Relaxed structures from a DFT study of In on Cd's site in CdS (P63mc)

They can include metastable forms and reference structures, such as a clean host or a free molecule. Learned potentials proposed many of the starting structures, and made any amorphous part.

A periodic cell (Cd23InS24, charge +1), relaxed in r2SCAN+rVV10:
48
Lattice="8.2872 0 -6.7361 -4.1436 7.1769 -6.7361 4.1436 7.1769 6.7361" pbc="T T T"
S 4.133 4.777 -7.574
S 2.063 8.371 -7.589
S 6.206 8.361 -7.589
Cd 4.121 2.404 -6.722
Cd 2.062 5.98 -6.736
Cd 6.177 5.984 -6.732
Cd 4.137 9.563 -6.737
Cd 8.274 9.558 -6.735
Cd 6.217 13.122 -6.737
S 8.297 2.398 -4.282
S 4.15 2.403 -4.191
S -2.071 5.98 -4.194
S 2.07 5.992 -4.197
S 6.219 5.982 -4.208
S 0.007 9.576 -4.213
S 4.151 9.574 -4.207
S 8.292 9.566 -4.196
S 6.226 13.163 -4.212
Cd 6.203 1.185 -3.381
Cd 0.01 4.781 -3.404
Cd 4.142 4.801 -3.374
Cd 8.29 4.816 -3.377
Cd -2.035 8.364 -3.38
Cd 2.082 8.385 -3.372
Cd 6.217 8.376 -3.371
Cd 0.019 11.963 -3.377
Cd 4.157 11.961 -3.374
Cd 8.286 11.956 -3.371
S 8.285 4.78 -0.85
S 2.009 1.22 -0.815
S -0.008 4.717 -0.813
S 4.135 4.781 -0.839
S 2.054 8.358 -0.833
S 6.225 8.365 -0.833
S 10.412 8.402 -0.813
S -0.006 11.952 -0.842
S 4.132 11.97 -0.836
In -0.004 2.389 -0.014
Cd 4.161 2.406 -0.002
Cd 2.09 5.983 0.013
Cd 6.212 5.973 -0.003
Cd 4.138 9.563 -0.028
Cd 2.055 13.122 0.01
S 2.082 5.983 2.544
S 6.229 5.986 2.537
S 4.152 9.572 2.526
Cd 2.083 8.384 3.331
Cd 6.218 8.374 3.331

A periodic cell (Cd23InS24, charge -1), relaxed in r2SCAN+rVV10:
48
Lattice="8.2872 0 -6.7361 -4.1436 7.1769 -6.7361 4.1436 7.1769 6.7361" pbc="T T T"
Cd 4.09 4.858 -10.153
Cd 6.034 8.438 -10.07
S -1.018 7.792 -8.2
S 4.139 4.849 -7.619
S 6.305 8.384 -7.545
S 2.217 8.443 -7.385
Cd 4.237 2.434 -6.859
Cd 2.039 6.001 -6.766
Cd 6.234 5.978 -6.735
Cd 4.294 9.629 -6.684
S 4.093 2.468 -4.346
S -2.129 6.057 -4.27
S 1.996 5.999 -4.209
S 6.167 6.031 -4.198
S -0.13 9.571 -4.195
S 8.252 9.617 -4.204
S 6.133 13.22 -4.167
S 8.048 2.381 -4.062
S 4.103 9.654 -4.147
Cd -0.097 4.828 -3.37
Cd 4.08 4.805 -3.418
Cd 8.215 4.774 -3.369
Cd 2.004 8.412 -3.441
Cd 6.161 8.424 -3.374
Cd 10.282 8.35 -3.345
Cd 4.043 12.073 -3.282
Cd 5.948 1.206 -3.147
S 4.083 4.754 -0.877
S 2.074 8.353 -0.883
S -0.061 4.714 -0.847
S 8.362 4.82 -0.831
S 6.298 8.299 -0.844
S 10.489 8.452 -0.84
S 4.205 11.787 -0.77
S -0.008 12.021 -0.837
Cd 6.207 5.881 -0.078
Cd 1.983 5.954 -0.076
Cd 2.128 13.174 -0.072
In 0.528 2.164 0.037
Cd 4.088 2.372 0.006
Cd 10.367 6.105 0.033
Cd 4.202 9.418 -0.016
Cd 0.072 9.623 -0.006
S 6.106 5.936 2.433
S 1.982 5.986 2.483
S 4.04 9.59 2.515
Cd 6.126 8.415 3.167
Cd 4.049 4.802 3.352

A periodic cell (Cd23InS24, atomic moments summing to 0.6 μB), relaxed in r2SCAN+rVV10:
48
Lattice="8.2872 0 -6.7361 -4.1436 7.1769 -6.7361 4.1436 7.1769 6.7361" pbc="T T T"
Cd 4.152 4.797 -10.121
S 4.128 4.773 -7.589
S 2.051 8.363 -7.591
S 6.2 8.36 -7.586
In 8.271 2.379 -6.757
Cd 2.056 5.974 -6.754
Cd 6.188 5.971 -6.755
Cd 4.126 9.548 -6.754
Cd 8.269 9.555 -6.753
Cd 6.194 13.118 -6.75
S 4.16 2.406 -4.22
S 8.31 2.399 -4.236
S -2.061 5.989 -4.215
S 2.091 5.997 -4.218
S 6.234 5.988 -4.225
S 0.017 9.582 -4.217
S 4.16 9.585 -4.22
S 8.297 9.584 -4.218
S 6.229 13.175 -4.222
Cd 6.216 1.201 -3.382
Cd 0.022 4.798 -3.414
Cd 4.161 4.8 -3.394
Cd 8.305 4.815 -3.381
Cd -2.029 8.372 -3.376
Cd 2.095 8.389 -3.386
Cd 6.229 8.382 -3.394
Cd 4.158 11.976 -3.389
S -0.007 4.748 -0.852
S 4.129 4.775 -0.86
S 8.269 4.766 -0.853
S 2.053 8.364 -0.852
S 6.202 8.356 -0.857
S 10.359 8.366 -0.855
S -0.015 11.951 -0.85
S 4.13 11.957 -0.853
S 2.042 1.198 -0.848
Cd 4.145 2.399 -0.008
Cd 2.078 5.979 -0.017
Cd 6.202 5.966 -0.021
Cd 4.131 9.559 -0.036
Cd 8.253 9.566 -0.017
Cd 2.053 13.126 -0.008
S 2.091 5.984 2.515
S 6.228 5.992 2.516
S 4.157 9.582 2.51
Cd 2.083 8.385 3.313
Cd 6.227 8.386 3.323
Cd 4.165 4.796 3.354

A periodic cell (Cd47InS48, charge +1), relaxed in r2SCAN+rVV10:
96
Lattice="0 0 13.4722 12.4308 7.1769 0 0 14.3539 0" pbc="T T T"
Cd 4.17 2.414 0.005
Cd 2.103 5.989 0.013
Cd 8.255 9.59 0.013
Cd 2.054 13.114 0.012
Cd 10.313 13.163 0.009
Cd 10.362 20.29 0.007
S 0.004 2.392 2.483
S 4.147 2.399 2.529
S 2.079 5.976 2.535
S 6.225 5.985 2.529
S 0.002 9.563 2.53
S 4.147 9.569 2.526
S 8.294 9.575 2.534
S 2.066 13.157 2.533
S 6.211 13.16 2.53
S 10.355 13.152 2.532
S 8.291 16.747 2.523
S 10.368 20.334 2.529
Cd 0.001 4.825 3.367
Cd 4.16 4.792 3.375
Cd 2.076 8.381 3.372
Cd 6.212 8.372 3.373
Cd 10.333 8.353 3.366
Cd 0 11.948 3.376
Cd 4.148 11.956 3.372
Cd 8.276 11.968 3.377
Cd 2.113 15.532 3.365
Cd 6.226 15.549 3.37
Cd 10.358 15.555 3.371
Cd 8.287 19.135 3.371
S 2.065 1.202 5.886
S 0.002 4.775 5.888
S 4.143 4.783 5.906
S 8.291 4.787 5.904
S 2.072 8.372 5.905
S 6.219 8.374 5.906
S 10.372 8.38 5.887
S 0 11.965 5.908
S 4.143 11.963 5.905
S 8.291 11.961 5.909
S 10.361 15.546 5.905
S 6.214 15.55 5.903
Cd 0.004 2.393 6.724
Cd 2.073 5.982 6.728
Cd 6.218 5.981 6.73
Cd 10.36 5.983 6.729
Cd 0 9.569 6.73
Cd 4.145 9.57 6.733
Cd 8.29 9.568 6.728
Cd 2.073 13.159 6.727
Cd 6.215 13.158 6.731
Cd 10.361 13.157 6.731
Cd 4.146 16.745 6.729
Cd 8.289 16.746 6.729
S 0.005 2.393 9.27
S 2.073 5.98 9.276
S 6.223 5.984 9.267
S 10.361 5.988 9.276
S 0.002 9.563 9.267
S 4.146 9.569 9.27
S 8.293 9.566 9.275
S 2.073 13.16 9.274
S 6.212 13.159 9.268
S 10.365 13.153 9.278
S 4.143 16.744 9.277
S 8.291 16.746 9.266
Cd 0.006 4.789 10.055
Cd 4.155 4.789 10.081
Cd 2.075 8.379 10.09
Cd 6.214 8.372 10.09
Cd 10.361 8.376 10.054
Cd 0 11.953 10.078
Cd 4.147 11.958 10.09
Cd 8.281 11.964 10.08
Cd 2.079 15.546 10.054
Cd 6.224 15.548 10.086
Cd 10.36 15.553 10.088
Cd 8.287 19.135 10.085
S 2.034 1.212 12.647
S 4.136 4.78 12.619
S 8.289 4.795 12.628
S 2.061 8.355 12.631
S 6.228 8.369 12.631
S 10.39 8.389 12.648
S 12.427 11.919 12.648
S 4.127 11.972 12.631
S 8.28 11.956 12.62
S 6.196 15.545 12.628
S 10.362 15.53 12.629
S 12.426 19.132 12.618
Cd 6.212 5.978 13.469
Cd 4.14 9.566 13.462
In 12.428 9.565 13.459
Cd 6.205 13.155 13.47
Cd 8.284 16.742 13.46
Cd 12.426 16.736 13.47

A periodic cell (Cd23InS24, charge +1), relaxed in HSE06:
48
Lattice="8.2872 0 -6.7361 -4.1436 7.1769 -6.7361 4.1436 7.1769 6.7361" pbc="T T T"
S 4.129 4.78 -7.574
S 2.065 8.371 -7.588
S 6.205 8.365 -7.588
Cd 4.11 2.41 -6.72
Cd 2.061 5.98 -6.736
Cd 6.17 5.989 -6.733
Cd 4.137 9.563 -6.732
Cd 8.276 9.557 -6.735
Cd 6.216 13.112 -6.735
S 8.296 2.397 -4.256
S 4.147 2.403 -4.191
S -2.07 5.978 -4.192
S 2.072 5.992 -4.199
S 6.214 5.987 -4.209
S 0.011 9.577 -4.212
S 4.151 9.573 -4.203
S 8.29 9.567 -4.198
S 6.224 13.157 -4.211
Cd 6.195 1.177 -3.378
Cd 0.012 4.782 -3.415
Cd 4.142 4.802 -3.373
Cd 8.287 4.825 -3.377
Cd -2.027 8.361 -3.378
Cd 2.083 8.383 -3.371
Cd 6.216 8.378 -3.37
Cd 0.021 11.964 -3.375
Cd 4.155 11.96 -3.372
Cd 8.286 11.954 -3.372
S 8.285 4.777 -0.851
S 2.028 1.208 -0.823
S -0.007 4.738 -0.822
S 4.141 4.785 -0.839
S 2.056 8.359 -0.834
S 6.222 8.366 -0.833
S 10.391 8.392 -0.822
S -0.005 11.948 -0.841
S 4.133 11.968 -0.835
In -0.003 2.388 -0.012
Cd 4.168 2.411 0
Cd 2.1 5.988 0.016
Cd 6.215 5.975 -0.001
Cd 4.137 9.563 -0.03
Cd 2.057 13.111 0.014
S 2.084 5.984 2.546
S 6.23 5.984 2.536
S 4.151 9.573 2.519
Cd 2.082 8.386 3.32
Cd 6.215 8.374 3.32

A periodic cell (Cd23InS24, net moment 1 μB), relaxed in HSE06:
48
Lattice="8.2872 0 -6.7361 -4.1436 7.1769 -6.7361 4.1436 7.1769 6.7361" pbc="T T T"
Cd 4.152 4.797 -10.121
S 4.128 4.773 -7.589
S 2.051 8.363 -7.591
S 6.2 8.36 -7.586
In 8.271 2.379 -6.757
Cd 2.056 5.974 -6.754
Cd 6.188 5.971 -6.755
Cd 4.126 9.548 -6.754
Cd 8.269 9.555 -6.753
Cd 6.194 13.118 -6.75
S 4.16 2.406 -4.22
S 8.31 2.399 -4.236
S -2.061 5.989 -4.215
S 2.091 5.997 -4.218
S 6.234 5.988 -4.225
S 0.017 9.582 -4.217
S 4.16 9.585 -4.22
S 8.297 9.584 -4.218
S 6.229 13.175 -4.222
Cd 6.216 1.201 -3.382
Cd 0.022 4.798 -3.414
Cd 4.161 4.8 -3.394
Cd 8.305 4.815 -3.381
Cd -2.029 8.372 -3.376
Cd 2.095 8.389 -3.386
Cd 6.229 8.382 -3.394
Cd 4.158 11.976 -3.389
S -0.007 4.748 -0.852
S 4.129 4.775 -0.86
S 8.269 4.766 -0.853
S 2.053 8.364 -0.852
S 6.202 8.356 -0.857
S 10.359 8.366 -0.855
S -0.015 11.951 -0.85
S 4.13 11.957 -0.853
S 2.042 1.198 -0.848
Cd 4.145 2.399 -0.008
Cd 2.078 5.979 -0.017
Cd 6.202 5.966 -0.021
Cd 4.131 9.559 -0.036
Cd 8.253 9.566 -0.017
Cd 2.053 13.126 -0.008
S 2.091 5.984 2.515
S 6.228 5.992 2.516
S 4.157 9.582 2.51
Cd 2.083 8.385 3.313
Cd 6.227 8.386 3.323
Cd 4.165 4.796 3.354

A periodic cell (Cd23InS24, charge -1), relaxed in HSE06:
48
Lattice="8.2872 0 -6.7361 -4.1436 7.1769 -6.7361 4.1436 7.1769 6.7361" pbc="T T T"
Cd 4.091 4.859 -10.149
Cd 6.054 8.432 -10.072
S -1.015 7.778 -8.191
S 4.126 4.84 -7.615
S 6.286 8.396 -7.546
S 2.204 8.435 -7.401
Cd 4.217 2.43 -6.846
Cd 2.028 6.003 -6.763
Cd 6.209 5.99 -6.736
Cd 4.272 9.627 -6.684
S 4.097 2.468 -4.332
S -2.126 6.053 -4.263
S 2.001 6.01 -4.206
S 6.164 6.03 -4.195
S -0.12 9.576 -4.207
S 8.261 9.619 -4.204
S 6.135 13.22 -4.167
S 4.11 9.649 -4.149
S 8.08 2.388 -4.041
Cd -0.085 4.825 -3.383
Cd 4.079 4.805 -3.418
Cd 8.22 4.78 -3.367
Cd 2.01 8.419 -3.439
Cd 6.168 8.426 -3.375
Cd 10.298 8.355 -3.354
Cd 4.048 12.072 -3.286
Cd 5.967 1.212 -3.161
S 4.084 4.75 -0.877
S -0.072 4.753 -0.861
S 2.073 8.352 -0.879
S 8.353 4.818 -0.829
S 6.284 8.297 -0.848
S 10.454 8.439 -0.847
S 4.201 11.796 -0.781
S -0.007 12.017 -0.836
Cd 6.201 5.879 -0.077
Cd 1.99 5.954 -0.07
Cd 2.128 13.166 -0.068
In 0.501 2.184 0.033
Cd 4.09 2.364 -0.002
Cd 10.361 6.093 0.034
Cd 4.196 9.428 -0.017
Cd 0.065 9.619 -0.009
S 6.112 5.929 2.435
S 1.99 5.989 2.488
S 4.071 9.579 2.522
Cd 6.149 8.394 3.18
Cd 4.056 4.799 3.351

A periodic cell (Cd23InS24, charge +1), relaxed in DD-RSH-CAM:
48
Lattice="8.2872 0 -6.7361 -4.1436 7.1769 -6.7361 4.1436 7.1769 6.7361" pbc="T T T"
S 4.13 4.78 -7.574
S 2.065 8.371 -7.589
S 6.205 8.365 -7.588
Cd 4.113 2.409 -6.72
Cd 2.062 5.98 -6.736
Cd 6.172 5.988 -6.734
Cd 4.137 9.563 -6.732
Cd 8.276 9.558 -6.735
Cd 6.216 13.115 -6.736
S 8.296 2.397 -4.264
S 4.148 2.402 -4.19
S -2.07 5.978 -4.192
S 2.072 5.992 -4.198
S 6.215 5.986 -4.21
S 0.01 9.577 -4.213
S 4.151 9.573 -4.202
S 8.29 9.567 -4.197
S 6.225 13.158 -4.212
Cd 6.197 1.178 -3.38
Cd 0.011 4.782 -3.413
Cd 4.142 4.801 -3.374
Cd 8.287 4.823 -3.378
Cd -2.029 8.363 -3.379
Cd 2.082 8.384 -3.371
Cd 6.216 8.377 -3.37
Cd 0.021 11.964 -3.376
Cd 4.155 11.96 -3.372
Cd 8.286 11.955 -3.372
S 8.286 4.777 -0.852
S 2.022 1.212 -0.82
S -0.007 4.731 -0.82
S 4.14 4.785 -0.838
S 2.056 8.358 -0.833
S 6.223 8.365 -0.832
S 10.398 8.395 -0.819
S -0.005 11.949 -0.84
S 4.133 11.969 -0.834
In -0.003 2.388 -0.013
Cd 4.166 2.41 -0.002
Cd 2.098 5.986 0.016
Cd 6.215 5.974 -0.002
Cd 4.137 9.563 -0.03
Cd 2.056 13.114 0.014
S 2.083 5.984 2.547
S 6.23 5.985 2.537
S 4.151 9.573 2.52
Cd 2.082 8.385 3.322
Cd 6.215 8.374 3.323

A periodic cell (Cd23InS24, net moment 1 μB), relaxed in DD-RSH-CAM:
48
Lattice="8.2872 0 -6.7361 -4.1436 7.1769 -6.7361 4.1436 7.1769 6.7361" pbc="T T T"
Cd 4.152 4.797 -10.121
S 4.128 4.773 -7.589
S 2.051 8.363 -7.591
S 6.2 8.36 -7.586
In 8.271 2.379 -6.757
Cd 2.056 5.974 -6.754
Cd 6.188 5.971 -6.755
Cd 4.126 9.548 -6.754
Cd 8.269 9.555 -6.753
Cd 6.194 13.118 -6.75
S 4.16 2.406 -4.22
S 8.31 2.399 -4.236
S -2.061 5.989 -4.215
S 2.091 5.997 -4.218
S 6.234 5.988 -4.225
S 0.017 9.582 -4.217
S 4.16 9.585 -4.22
S 8.297 9.584 -4.218
S 6.229 13.175 -4.222
Cd 6.216 1.201 -3.382
Cd 0.022 4.798 -3.414
Cd 4.161 4.8 -3.394
Cd 8.305 4.815 -3.381
Cd -2.029 8.372 -3.376
Cd 2.095 8.389 -3.386
Cd 6.229 8.382 -3.394
Cd 4.158 11.976 -3.389
S -0.007 4.748 -0.852
S 4.129 4.775 -0.86
S 8.269 4.766 -0.853
S 2.053 8.364 -0.852
S 6.202 8.356 -0.857
S 10.359 8.366 -0.855
S -0.015 11.951 -0.85
S 4.13 11.957 -0.853
S 2.042 1.198 -0.848
Cd 4.145 2.399 -0.008
Cd 2.078 5.979 -0.017
Cd 6.202 5.966 -0.021
Cd 4.131 9.559 -0.036
Cd 8.253 9.566 -0.017
Cd 2.053 13.126 -0.008
S 2.091 5.984 2.515
S 6.228 5.992 2.516
S 4.157 9.582 2.51
Cd 2.083 8.385 3.313
Cd 6.227 8.386 3.323
Cd 4.165 4.796 3.354

A periodic cell (Cd23InS24, charge -1), relaxed in DD-RSH-CAM:
48
Lattice="8.2872 0 -6.7361 -4.1436 7.1769 -6.7361 4.1436 7.1769 6.7361" pbc="T T T"
Cd 4.092 4.86 -10.15
Cd 6.05 8.433 -10.074
S -1.009 7.775 -8.199
S 4.125 4.842 -7.615
S 6.288 8.394 -7.547
S 2.205 8.44 -7.396
Cd 4.221 2.432 -6.849
Cd 2.025 6.005 -6.763
Cd 6.21 5.987 -6.736
Cd 4.275 9.629 -6.682
S 4.097 2.471 -4.337
S -2.126 6.054 -4.262
S 1.999 6.01 -4.206
S 6.164 6.032 -4.194
S -0.122 9.574 -4.204
S 8.262 9.618 -4.203
S 6.135 13.221 -4.166
S 8.071 2.385 -4.05
S 4.11 9.656 -4.146
Cd -0.085 4.824 -3.382
Cd 4.08 4.805 -3.42
Cd 8.219 4.778 -3.369
Cd 2.011 8.419 -3.442
Cd 6.168 8.427 -3.375
Cd 10.299 8.355 -3.352
Cd 4.046 12.078 -3.282
Cd 5.96 1.212 -3.157
S -0.073 4.739 -0.856
S 4.083 4.748 -0.878
S 2.072 8.349 -0.881
S 8.356 4.821 -0.831
S 6.288 8.297 -0.847
S 10.469 8.447 -0.843
S 4.199 11.792 -0.776
S -0.007 12.019 -0.835
Cd 6.202 5.878 -0.08
Cd 1.988 5.951 -0.071
Cd 2.13 13.167 -0.068
In 0.499 2.186 0.038
Cd 4.088 2.362 -0.001
Cd 10.363 6.097 0.035
Cd 4.196 9.423 -0.016
Cd 0.066 9.62 -0.01
S 6.109 5.928 2.431
S 1.988 5.989 2.487
S 4.07 9.579 2.524
Cd 6.153 8.392 3.172
Cd 4.054 4.798 3.351
